Relaxed structures: AgCu5

A uniaxial stress strained AgCu5 along [110]. Positive strain is tensile. Indices refer to the conventional cell of the ordered crystal (P4/mmm). On the cubic axes of the simpler crystal in which Cu and Ag aren't told apart, [110] is of the type <100>. The atoms and the rest of the lattice relaxed, so that the only stress is the imposed one.

AgCu5 (P4/mmm), relaxed in LDA (VASP):
{"group": "P4/mmm", "cell": {"a": 2.623, "c": 10.339}, "sites": [["Ag", "1d", 0.5, 0.5, 0.5], ["Cu", "1a", 0, 0, 0], ["Cu", "2g", 0, 0, 0.3129], ["Cu", "2h", 0.5, 0.5, 0.1562]]}

AgCu5 (P4/mmm), relaxed in HSE06 (our DFT code):
{"group": "P4/mmm", "cell": {"a": 2.688, "c": 10.794}, "sites": [["Ag", "1d", 0.5, 0.5, 0.5], ["Cu", "1a", 0, 0, 0], ["Cu", "2g", 0, 0, 0.314], ["Cu", "2h", 0.5, 0.5, 0.1566]]}

AgCu5 (P4/mmm), relaxed in WC (SIESTA):
{"group": "P4/mmm", "cell": {"a": 2.684, "c": 10.173}, "sites": [["Ag", "1d", 0.5, 0.5, 0.5], ["Cu", "1a", 0, 0, 0], ["Cu", "2g", 0, 0, 0.3111], ["Cu", "2h", 0.5, 0.5, 0.1552]]}

AgCu5 (P4/mmm), -1.5% uniaxial strain along [110], relaxed in r2SCAN (our DFT code) (doubtful: the k-mesh, or the interpolation on it, may be too coarse):
{"group": "Cmmm", "cell": {"a": 3.719, "b": 3.747, "c": 10.716}, "sites": [["Ag", "2c", 0, 0.5, 0.5], ["Cu", "2a", 0, 0, 0], ["Cu", "4k", 0, 0, 0.3121], ["Cu", "4l", 0, 0.5, 0.156]]}

AgCu5 (P4/mmm), -1.5% uniaxial strain along [110], relaxed in PBEsol (our DFT code) (doubtful: the k-mesh, or the interpolation on it, may be too coarse):
{"group": "Cmmm", "cell": {"a": 3.689, "b": 3.722, "c": 10.702}, "sites": [["Ag", "2c", 0, 0.5, 0.5], ["Cu", "2a", 0, 0, 0], ["Cu", "4k", 0, 0, 0.3139], ["Cu", "4l", 0, 0.5, 0.1569]]}

AgCu5 (P4/mmm), -1.5% uniaxial strain along [110], relaxed in LDA (VASP) (doubtful: the k-mesh, or the interpolation on it, may be too coarse):
{"group": "Cmmm", "cell": {"a": 3.654, "b": 3.685, "c": 10.557}, "sites": [["Ag", "2c", 0, 0.5, 0.5], ["Cu", "2a", 0, 0, 0], ["Cu", "4k", 0, 0, 0.3138], ["Cu", "4l", 0, 0.5, 0.1568]]}

AgCu5 (P4/mmm), -1.5% uniaxial strain along [110], relaxed in r2SCAN+SOC (our DFT code) (doubtful: the k-mesh, or the interpolation on it, may be too coarse):
{"group": "Cmmm", "cell": {"a": 3.718, "b": 3.748, "c": 10.712}, "sites": [["Ag", "2c", 0, 0.5, 0.5], ["Cu", "2a", 0, 0, 0], ["Cu", "4k", 0, 0, 0.3122], ["Cu", "4l", 0, 0.5, 0.156]]}

AgCu5 (P4/mmm), -1.5% uniaxial strain along [110], relaxed in HSE06 (our DFT code) (doubtful: the k-mesh, or the interpolation on it, may be too coarse):
{"group": "Cmmm", "cell": {"a": 3.746, "b": 3.787, "c": 10.978}, "sites": [["Ag", "2c", 0, 0.5, 0.5], ["Cu", "2a", 0, 0, 0], ["Cu", "4k", 0, 0, 0.3147], ["Cu", "4l", 0, 0.5, 0.1571]]}

AgCu5 (P4/mmm), -1.5% uniaxial strain along [110], relaxed in WC (SIESTA) (doubtful: the k-mesh, or the interpolation on it, may be too coarse):
{"group": "Cmmm", "cell": {"a": 3.739, "b": 3.777, "c": 10.363}, "sites": [["Ag", "2c", 0, 0.5, 0.5], ["Cu", "2a", 0, 0, 0], ["Cu", "4k", 0, 0, 0.3118], ["Cu", "4l", 0, 0.5, 0.1555]]}

AgCu5 (P4/mmm), -0.75% uniaxial strain along [110], relaxed in r2SCAN (our DFT code) (doubtful: the k-mesh, or the interpolation on it, may be too coarse):
{"group": "Cmmm", "cell": {"a": 3.747, "b": 3.772, "c": 10.556}, "sites": [["Ag", "2c", 0, 0.5, 0.5], ["Cu", "2a", 0, 0, 0], ["Cu", "4k", 0, 0, 0.3115], ["Cu", "4l", 0, 0.5, 0.1556]]}

AgCu5 (P4/mmm), -0.75% uniaxial strain along [110], relaxed in PBEsol (our DFT code) (doubtful: the k-mesh, or the interpolation on it, may be too coarse):
{"group": "Cmmm", "cell": {"a": 3.717, "b": 3.724, "c": 10.623}, "sites": [["Ag", "2c", 0, 0.5, 0.5], ["Cu", "2a", 0, 0, 0], ["Cu", "4k", 0, 0, 0.3136], ["Cu", "4l", 0, 0.5, 0.1567]]}

AgCu5 (P4/mmm), -0.75% uniaxial strain along [110], relaxed in LDA (VASP) (doubtful: the k-mesh, or the interpolation on it, may be too coarse):
{"group": "Cmmm", "cell": {"a": 3.681, "b": 3.695, "c": 10.451}, "sites": [["Ag", "2c", 0, 0.5, 0.5], ["Cu", "2a", 0, 0, 0], ["Cu", "4k", 0, 0, 0.3134], ["Cu", "4l", 0, 0.5, 0.1565]]}

AgCu5 (P4/mmm), -0.75% uniaxial strain along [110], relaxed in r2SCAN+SOC (our DFT code) (doubtful: the k-mesh, or the interpolation on it, may be too coarse):
{"group": "Cmmm", "cell": {"a": 3.747, "b": 3.77, "c": 10.562}, "sites": [["Ag", "2c", 0, 0.5, 0.5], ["Cu", "2a", 0, 0, 0], ["Cu", "4k", 0, 0, 0.3116], ["Cu", "4l", 0, 0.5, 0.1557]]}

AgCu5 (P4/mmm), -0.75% uniaxial strain along [110], relaxed in HSE06 (our DFT code) (doubtful: the k-mesh, or the interpolation on it, may be too coarse):
{"group": "Cmmm", "cell": {"a": 3.774, "b": 3.825, "c": 10.793}, "sites": [["Ag", "2c", 0, 0.5, 0.5], ["Cu", "2a", 0, 0, 0], ["Cu", "4k", 0, 0, 0.3139], ["Cu", "4l", 0, 0.5, 0.1566]]}

AgCu5 (P4/mmm), -0.75% uniaxial strain along [110], relaxed in WC (SIESTA) (doubtful: the k-mesh, or the interpolation on it, may be too coarse):
{"group": "Cmmm", "cell": {"a": 3.768, "b": 3.801, "c": 10.239}, "sites": [["Ag", "2c", 0, 0.5, 0.5], ["Cu", "2a", 0, 0, 0], ["Cu", "4k", 0, 0, 0.3114], ["Cu", "4l", 0, 0.5, 0.1553]]}

AgCu5 (P4/mmm), +0.75% uniaxial strain along [110], relaxed in r2SCAN (our DFT code):
{"group": "Cmmm", "cell": {"a": 3.782, "b": 3.804, "c": 10.4}, "sites": [["Ag", "2c", 0, 0.5, 0.5], ["Cu", "2a", 0, 0, 0], ["Cu", "4k", 0, 0, 0.3108], ["Cu", "4l", 0, 0.5, 0.1552]]}

AgCu5 (P4/mmm), +0.75% uniaxial strain along [110], relaxed in PBEsol (our DFT code):
{"group": "Cmmm", "cell": {"a": 3.749, "b": 3.773, "c": 10.41}, "sites": [["Ag", "2c", 0, 0.5, 0.5], ["Cu", "2a", 0, 0, 0], ["Cu", "4k", 0, 0, 0.3126], ["Cu", "4l", 0, 0.5, 0.1561]]}

AgCu5 (P4/mmm), +0.75% uniaxial strain along [110], relaxed in LDA (VASP):
{"group": "Cmmm", "cell": {"a": 3.711, "b": 3.737, "c": 10.272}, "sites": [["Ag", "2c", 0, 0.5, 0.5], ["Cu", "2a", 0, 0, 0], ["Cu", "4k", 0, 0, 0.3127], ["Cu", "4l", 0, 0.5, 0.1562]]}

AgCu5 (P4/mmm), +0.75% uniaxial strain along [110], relaxed in r2SCAN+SOC (our DFT code):
{"group": "Cmmm", "cell": {"a": 3.783, "b": 3.803, "c": 10.393}, "sites": [["Ag", "2c", 0, 0.5, 0.5], ["Cu", "2a", 0, 0, 0], ["Cu", "4k", 0, 0, 0.3109], ["Cu", "4l", 0, 0.5, 0.1553]]}

AgCu5 (P4/mmm), +0.75% uniaxial strain along [110], relaxed in HSE06 (our DFT code):
{"group": "Cmmm", "cell": {"a": 3.782, "b": 3.832, "c": 10.773}, "sites": [["Ag", "2c", 0, 0.5, 0.5], ["Cu", "2a", 0, 0, 0], ["Cu", "4k", 0, 0, 0.3138], ["Cu", "4l", 0, 0.5, 0.1565]]}

AgCu5 (P4/mmm), +0.75% uniaxial strain along [110], relaxed in WC (SIESTA):
{"group": "Cmmm", "cell": {"a": 3.811, "b": 3.824, "c": 10.083}, "sites": [["Ag", "2c", 0, 0.5, 0.5], ["Cu", "2a", 0, 0, 0], ["Cu", "4k", 0, 0, 0.3109], ["Cu", "4l", 0, 0.5, 0.155]]}

AgCu5 (P4/mmm), +1.5% uniaxial strain along [110], relaxed in r2SCAN (our DFT code):
{"group": "Cmmm", "cell": {"a": 3.789, "b": 3.832, "c": 10.312}, "sites": [["Ag", "2c", 0, 0.5, 0.5], ["Cu", "2a", 0, 0, 0], ["Cu", "4k", 0, 0, 0.3104], ["Cu", "4l", 0, 0.5, 0.155]]}

AgCu5 (P4/mmm), +1.5% uniaxial strain along [110], relaxed in PBEsol (our DFT code):
{"group": "Cmmm", "cell": {"a": 3.755, "b": 3.801, "c": 10.327}, "sites": [["Ag", "2c", 0, 0.5, 0.5], ["Cu", "2a", 0, 0, 0], ["Cu", "4k", 0, 0, 0.3123], ["Cu", "4l", 0, 0.5, 0.1559]]}

AgCu5 (P4/mmm), +1.5% uniaxial strain along [110], relaxed in LDA (VASP):
{"group": "Cmmm", "cell": {"a": 3.718, "b": 3.765, "c": 10.184}, "sites": [["Ag", "2c", 0, 0.5, 0.5], ["Cu", "2a", 0, 0, 0], ["Cu", "4k", 0, 0, 0.3123], ["Cu", "4l", 0, 0.5, 0.156]]}

AgCu5 (P4/mmm), +1.5% uniaxial strain along [110], relaxed in r2SCAN+SOC (our DFT code):
{"group": "Cmmm", "cell": {"a": 3.79, "b": 3.832, "c": 10.307}, "sites": [["Ag", "2c", 0, 0.5, 0.5], ["Cu", "2a", 0, 0, 0], ["Cu", "4k", 0, 0, 0.3105], ["Cu", "4l", 0, 0.5, 0.155]]}

AgCu5 (P4/mmm), +1.5% uniaxial strain along [110], relaxed in SCAN+rVV10 (VASP):
{"group": "Cmmm", "cell": {"a": 3.775, "b": 3.782, "c": 10.22}, "sites": [["Ag", "2c", 0, 0.5, 0.5], ["Cu", "2a", 0, 0, 0], ["Cu", "4k", 0, 0, 0.3094], ["Cu", "4l", 0, 0.5, 0.1536]]}

AgCu5 (P4/mmm), +1.5% uniaxial strain along [110], relaxed in HSE06 (our DFT code):
{"group": "Cmmm", "cell": {"a": 3.772, "b": 3.86, "c": 10.737}, "sites": [["Ag", "2c", 0, 0.5, 0.5], ["Cu", "2a", 0, 0, 0], ["Cu", "4k", 0, 0, 0.3136], ["Cu", "4l", 0, 0.5, 0.1564]]}

AgCu5 (P4/mmm), +1.5% uniaxial strain along [110], relaxed in WC (SIESTA):
{"group": "Cmmm", "cell": {"a": 3.853, "b": 3.86, "c": 9.892}, "sites": [["Ag", "2c", 0, 0.5, 0.5], ["Cu", "2a", 0, 0, 0], ["Cu", "4k", 0, 0, 0.3102], ["Cu", "4l", 0, 0.5, 0.1548]]}

AgCu5 (P4/mmm), +1.5% uniaxial strain along [110], other dimensions held, relaxed in r2SCAN (our DFT code):
{"group": "Cmmm", "cell": {"a": 3.775, "b": 3.832, "c": 10.482}, "sites": [["Ag", "2c", 0, 0.5, 0.5], ["Cu", "2a", 0, 0, 0], ["Cu", "4k", 0, 0, 0.3106], ["Cu", "4l", 0, 0.5, 0.1551]]}

AgCu5 (P4/mmm), +1.5% uniaxial strain along [110], other dimensions held, relaxed in PBEsol (our DFT code):
{"group": "Cmmm", "cell": {"a": 3.745, "b": 3.801, "c": 10.485}, "sites": [["Ag", "2c", 0, 0.5, 0.5], ["Cu", "2a", 0, 0, 0], ["Cu", "4k", 0, 0, 0.3125], ["Cu", "4l", 0, 0.5, 0.1561]]}

AgCu5 (P4/mmm), +1.5% uniaxial strain along [110], other dimensions held, relaxed in LDA (VASP):
{"group": "Cmmm", "cell": {"a": 3.709, "b": 3.765, "c": 10.339}, "sites": [["Ag", "2c", 0, 0.5, 0.5], ["Cu", "2a", 0, 0, 0], ["Cu", "4k", 0, 0, 0.3125], ["Cu", "4l", 0, 0.5, 0.156]]}

AgCu5 (P4/mmm), +1.5% uniaxial strain along [110], other dimensions held, relaxed in r2SCAN+SOC (our DFT code):
{"group": "Cmmm", "cell": {"a": 3.775, "b": 3.832, "c": 10.482}, "sites": [["Ag", "2c", 0, 0.5, 0.5], ["Cu", "2a", 0, 0, 0], ["Cu", "4k", 0, 0, 0.3107], ["Cu", "4l", 0, 0.5, 0.1552]]}

AgCu5 (P4/mmm), +1.5% uniaxial strain along [110], other dimensions held, relaxed in HSE06 (our DFT code):
{"group": "Cmmm", "cell": {"a": 3.803, "b": 3.86, "c": 10.785}, "sites": [["Ag", "2c", 0, 0.5, 0.5], ["Cu", "2a", 0, 0, 0], ["Cu", "4k", 0, 0, 0.3134], ["Cu", "4l", 0, 0.5, 0.1563]]}

AgCu5 (P4/mmm), +1.5% uniaxial strain along [110], other dimensions held, relaxed in WC (SIESTA):
{"group": "Cmmm", "cell": {"a": 3.796, "b": 3.853, "c": 10.175}, "sites": [["Ag", "2c", 0, 0.5, 0.5], ["Cu", "2a", 0, 0, 0], ["Cu", "4k", 0, 0, 0.3105], ["Cu", "4l", 0, 0.5, 0.1548]]}
